Relaxed structures: Mg2ScSn3

The outermost plane of Mg on both faces of a (100) film of Mg2ScSn3 was replaced by Zn, Cd or In. The film has 24 atoms in its cell. They relaxed, at the in-plane lattice that an earlier step gave it.

A (100) film of Mg2ScSn3, about 9 Å thick ({110} on the underlying tetragonal axes), relaxed in PBEsol:
24
Lattice="4.1905 0 0 0 14.3459 0 0 0 19.7343" pbc="T T F"
Sn 2.095 0 6.431
Mg 0 2.372 6.355
Mg 0 11.974 6.355
Sn 2.095 4.757 6.45
Sn 2.095 9.588 6.45
Sc 0 7.173 6.798
Sn 2.095 2.318 8.628
Sn 2.095 12.028 8.628
Mg 0 4.709 8.745
Mg 0 9.637 8.745
Sc 0 0 8.778
Sn 2.095 7.173 8.821
Sn 2.095 0 10.913
Mg 0 2.464 10.989
Sc 0 7.173 10.956
Mg 0 11.881 10.989
Sn 2.095 4.855 11.107
Sn 2.095 9.491 11.107
Sc 0 0 12.936
Sn 2.095 2.416 13.284
Sn 2.095 7.173 13.303
Sn 2.095 11.93 13.284
Mg 0 4.801 13.379
Mg 0 9.545 13.379

A (100) film of Mg2ScSn3, about 9 Å thick ({110} on the underlying tetragonal axes), relaxed in r2SCAN:
24
Lattice="4.1905 0 0 0 14.3459 0 0 0 19.7343" pbc="T T F"
Mg 0 2.373 6.33
Mg 0 11.973 6.33
Sn 2.095 0 6.396
Sn 2.095 4.732 6.38
Sn 2.095 9.614 6.38
Sc 0 7.173 6.749
Sn 2.095 2.324 8.616
Sn 2.095 12.022 8.616
Mg 0 4.682 8.715
Mg 0 9.664 8.715
Sc 0 0 8.779
Sn 2.095 7.173 8.797
Sn 2.095 0 10.937
Mg 0 2.491 11.02
Sc 0 7.173 10.956
Mg 0 11.855 11.02
Sn 2.095 4.849 11.118
Sn 2.095 9.497 11.118
Sc 0 0 12.985
Sn 2.095 7.173 13.338
Sn 2.095 2.441 13.355
Mg 0 4.8 13.405
Mg 0 9.546 13.405
Sn 2.095 11.905 13.355

A (100) film of Mg2ScSn3, about 9 Å thick ({110} on the underlying tetragonal axes), with Zn for the outermost Mg, relaxed in PBEsol:
24
Lattice="4.1905 0 0 0 14.3459 0 0 0 20.0252" pbc="T T F"
Sn 2.095 0 6.521
Sn 2.095 4.59 6.608
Sn 2.095 9.756 6.608
Zn 0 2.201 6.789
Zn 0 12.145 6.789
Sc 0 7.173 6.943
Sn 2.095 2.32 8.788
Sn 2.095 12.026 8.788
Sc 0 0 8.905
Mg 0 4.697 8.877
Sn 2.095 7.173 8.942
Mg 0 9.649 8.877
Sn 2.095 0 11.083
Mg 0 2.476 11.149
Sc 0 7.173 11.12
Mg 0 11.87 11.149
Sn 2.095 4.853 11.237
Sn 2.095 9.493 11.237
Sc 0 0 13.082
Zn 0 4.972 13.236
Zn 0 9.374 13.236
Sn 2.095 2.583 13.417
Sn 2.095 11.763 13.417
Sn 2.095 7.173 13.505

A (100) film of Mg2ScSn3, about 9 Å thick ({110} on the underlying tetragonal axes), with Zn for the outermost Mg, relaxed in r2SCAN:
24
Lattice="4.1905 0 0 0 14.3459 0 0 0 20.0252" pbc="T T F"
Sn 2.095 0 6.475
Sn 2.095 4.567 6.55
Sn 2.095 9.779 6.55
Zn 0 2.217 6.735
Zn 0 12.129 6.735
Sc 0 7.173 6.911
Sn 2.095 2.327 8.767
Sn 2.095 12.019 8.767
Sc 0 0 8.891
Mg 0 4.673 8.86
Sn 2.095 7.173 8.932
Mg 0 9.673 8.86
Sn 2.095 0 11.093
Sc 0 7.173 11.134
Mg 0 2.5 11.165
Mg 0 11.845 11.165
Sn 2.095 4.846 11.258
Sn 2.095 9.5 11.258
Sc 0 0 13.114
Zn 0 4.956 13.29
Zn 0 9.389 13.29
Sn 2.095 2.606 13.475
Sn 2.095 7.173 13.55
Sn 2.095 11.74 13.475

A (100) film of Mg2ScSn3, about 9 Å thick ({110} on the underlying tetragonal axes), with Cd for the outermost Mg, relaxed in PBEsol:
24
Lattice="4.1905 0 0 0 14.3459 0 0 0 20.0252" pbc="T T F"
Sn 2.095 0 6.48
Cd 0 2.349 6.462
Cd 0 11.997 6.462
Sn 2.095 4.753 6.614
Sn 2.095 9.593 6.614
Sc 0 7.173 6.927
Sn 2.095 2.322 8.777
Sn 2.095 12.024 8.777
Sc 0 0 8.866
Mg 0 4.704 8.897
Mg 0 9.641 8.897
Sn 2.095 7.173 8.979
Sn 2.095 0 11.046
Mg 0 2.469 11.128
Mg 0 11.877 11.128
Sn 2.095 4.851 11.248
Sc 0 7.173 11.159
Sn 2.095 9.495 11.248
Sc 0 0 13.099
Sn 2.095 2.42 13.411
Sn 2.095 11.926 13.411
Sn 2.095 7.173 13.545
Cd 0 4.824 13.563
Cd 0 9.522 13.563

A (100) film of Mg2ScSn3, about 9 Å thick ({110} on the underlying tetragonal axes), with Cd for the outermost Mg, relaxed in r2SCAN:
24
Lattice="4.1905 0 0 0 14.3459 0 0 0 20.0252" pbc="T T F"
Sn 2.095 0 6.439
Cd 0 2.349 6.354
Cd 0 11.997 6.354
Sn 2.095 4.76 6.578
Sn 2.095 9.586 6.578
Sc 0 7.173 6.886
Sc 0 0 8.83
Sn 2.095 2.338 8.759
Sn 2.095 12.007 8.759
Mg 0 4.685 8.89
Mg 0 9.661 8.89
Sn 2.095 7.173 8.981
Sn 2.095 0 11.044
Mg 0 2.488 11.136
Mg 0 11.858 11.136
Sc 0 7.173 11.195
Sn 2.095 4.835 11.266
Sn 2.095 9.511 11.266
Sc 0 0 13.139
Sn 2.095 2.413 13.447
Sn 2.095 11.933 13.447
Sn 2.095 7.173 13.586
Cd 0 4.824 13.671
Cd 0 9.522 13.671

A (100) film of Mg2ScSn3, about 9 Å thick ({110} on the underlying tetragonal axes), with In for the outermost Mg, relaxed in PBEsol:
24
Lattice="4.1905 0 0 0 14.3459 0 0 0 20.0252" pbc="T T F"
In 0 2.385 6.086
In 0 11.961 6.086
Sn 2.095 0 6.524
Sn 2.095 4.873 6.724
Sn 2.095 9.473 6.724
Sc 0 7.173 7.015
Sn 2.095 2.355 8.674
Sn 2.095 11.991 8.674
Sc 0 0 8.847
Mg 0 4.716 8.959
Mg 0 9.63 8.959
Sn 2.095 7.173 9.059
Sn 2.095 0 10.966
Mg 0 2.457 11.066
Mg 0 11.889 11.066
Sc 0 7.173 11.178
Sn 2.095 4.818 11.351
Sn 2.095 9.528 11.351
Sc 0 0 13.011
Sn 2.095 2.3 13.301
Sn 2.095 12.046 13.301
Sn 2.095 7.173 13.501
In 0 4.788 13.94
In 0 9.558 13.94

A (100) film of Mg2ScSn3, about 9 Å thick ({110} on the underlying tetragonal axes), with In for the outermost Mg, relaxed in r2SCAN:
24
Lattice="4.1905 0 0 0 14.3459 0 0 0 20.0252" pbc="T T F"
In 0 2.363 5.933
In 0 11.983 5.933
Sn 2.095 0 6.505
Sn 2.095 4.884 6.713
Sn 2.095 9.461 6.713
Sc 0 7.173 6.979
Sn 2.095 2.37 8.628
Sn 2.095 11.976 8.628
Sc 0 0 8.827
Mg 0 4.705 8.957
Mg 0 9.641 8.957
Sn 2.095 7.173 9.057
Sn 2.095 0 10.969
Mg 0 2.468 11.068
Mg 0 11.878 11.068
Sc 0 7.173 11.199
Sn 2.095 4.803 11.397
Sn 2.095 9.543 11.397
Sc 0 0 13.046
Sn 2.095 2.289 13.313
Sn 2.095 12.057 13.313
Sn 2.095 7.173 13.521
In 0 4.81 14.092
In 0 9.536 14.092
